Relaxed structures: Ni8InSn2

Films of Ni8InSn2 with (001) faces were cut to different thicknesses. Each has the bulk's composition, and bare surfaces. Indices refer to the conventional cell of the ordered crystal (Immm). The in-plane lattice was held at the bulk's, and all atoms relaxed.

The (001) surface of Ni8InSn2 (Immm), 5.5 Å film, relaxed in r2SCAN:
11
Lattice="3.6442 0 0 0 7.3425 0 0 0 16.8125" pbc="T T F"
Sn 1.822 0 6.604
Ni 1.822 3.671 6.618
Ni 0 1.795 6.722
Ni 0 5.548 6.722
Ni 1.822 1.84 8.406
In 0 3.671 8.406
Ni 1.822 5.503 8.406
Ni 0 1.795 10.091
Ni 0 5.548 10.091
Sn 1.822 0 10.208
Ni 1.822 3.671 10.195

The (001) surface of Ni8InSn2 (Immm), 5.5 Å film, relaxed in PBEsol:
11
Lattice="3.6261 0 0 0 7.343 0 0 0 16.8125" pbc="T T F"
Sn 1.813 0 6.63
Ni 1.813 3.671 6.614
Ni 0 1.802 6.721
Ni 0 5.541 6.721
Ni 1.813 1.849 8.406
In 0 3.671 8.406
Ni 1.813 5.494 8.406
Ni 0 1.802 10.091
Ni 0 5.541 10.091
Sn 1.813 0 10.183
Ni 1.813 3.671 10.198

The (001) surface of Ni8InSn2 (Immm), 10.9 Å film, relaxed in r2SCAN:
22
Lattice="3.6442 0 0 0 7.3425 0 0 0 22.2869" pbc="T T F"
Sn 1.822 0 6.551
Ni 1.822 3.671 6.636
Ni 0 1.816 6.684
Ni 0 5.526 6.684
Ni 1.822 1.855 8.366
In 0 3.671 8.443
Ni 1.822 5.488 8.366
Sn 1.822 0 10.046
Ni 0 1.857 10.27
Ni 1.822 3.671 10.334
Ni 0 5.486 10.27
Ni 0 0 11.953
Ni 1.822 1.815 12.017
Ni 1.822 5.528 12.017
Sn 0 3.671 12.24
In 1.822 0 13.844
Ni 0 1.817 13.921
Ni 0 5.526 13.921
Ni 1.822 1.855 15.602
Ni 1.822 5.487 15.602
Ni 0 0 15.651
Sn 0 3.671 15.736

The (001) surface of Ni8InSn2 (Immm), 10.9 Å film, relaxed in PBEsol:
22
Lattice="3.6261 0 0 0 7.343 0 0 0 22.2869" pbc="T T F"
Sn 1.813 0 6.595
Ni 0 1.821 6.706
Ni 1.813 3.671 6.651
Ni 0 5.522 6.706
Ni 1.813 1.863 8.384
Ni 1.813 5.48 8.384
In 0 3.671 8.459
Sn 1.813 0 10.045
Ni 0 1.857 10.274
Ni 1.813 3.671 10.342
Ni 0 5.486 10.274
Ni 0 0 11.945
Ni 1.813 1.814 12.013
Ni 1.813 5.529 12.013
Sn 0 3.671 12.242
In 1.813 0 13.828
Ni 0 1.808 13.902
Ni 0 5.535 13.902
Ni 0 0 15.636
Ni 1.813 1.851 15.581
Ni 1.813 5.492 15.581
Sn 0 3.671 15.692

The (001) surface of Ni8InSn2 (Immm), 16.4 Å film, relaxed in r2SCAN:
33
Lattice="3.6442 0 0 0 7.3425 0 0 0 27.7612" pbc="T T F"
Sn 1.822 0 6.533
Ni 1.822 3.671 6.615
Ni 0 1.816 6.667
Ni 0 5.527 6.667
Ni 1.822 1.854 8.347
Ni 1.822 5.489 8.347
In 0 3.671 8.424
Sn 1.822 0 10.033
Ni 0 1.849 10.245
Ni 0 5.494 10.245
Ni 1.822 3.671 10.31
Ni 0 0 11.959
Ni 1.822 1.8 11.997
Ni 1.822 5.542 11.997
Sn 0 3.671 12.201
In 1.822 0 13.881
Ni 0 1.788 13.881
Ni 0 5.555 13.881
Sn 0 3.671 15.56
Ni 0 0 15.802
Ni 1.822 1.8 15.765
Ni 1.822 5.542 15.765
Ni 0 1.849 17.517
Ni 1.822 3.671 17.451
Ni 0 5.494 17.517
Sn 1.822 0 17.728
In 0 3.671 19.337
Ni 1.822 1.854 19.414
Ni 1.822 5.489 19.414
Ni 0 1.816 21.095
Ni 1.822 3.671 21.146
Ni 0 5.527 21.095
Sn 1.822 0 21.229

The (001) surface of Ni8InSn2 (Immm), 16.4 Å film, relaxed in PBEsol:
33
Lattice="3.6261 0 0 0 7.343 0 0 0 27.7612" pbc="T T F"
Sn 1.813 0 6.593
Ni 1.813 3.671 6.648
Ni 0 1.82 6.705
Ni 0 5.523 6.705
Ni 1.813 1.862 8.382
Ni 1.813 5.481 8.382
In 0 3.671 8.456
Sn 1.813 0 10.049
Ni 0 1.85 10.267
Ni 1.813 3.671 10.334
Ni 0 5.493 10.267
Ni 0 0 11.968
Ni 1.813 1.8 12.011
Ni 1.813 5.543 12.011
Sn 0 3.671 12.219
In 1.813 0 13.881
Ni 0 1.782 13.881
Ni 0 5.561 13.881
Sn 0 3.671 15.542
Ni 1.813 1.8 15.75
Ni 1.813 5.543 15.75
Ni 0 0 15.793
Ni 1.813 3.671 17.427
Ni 0 1.85 17.494
Ni 0 5.493 17.494
Sn 1.813 0 17.712
In 0 3.671 19.305
Ni 1.813 1.862 19.379
Ni 1.813 5.481 19.379
Ni 0 1.82 21.056
Ni 1.813 3.671 21.113
Ni 0 5.523 21.056
Sn 1.813 0 21.169
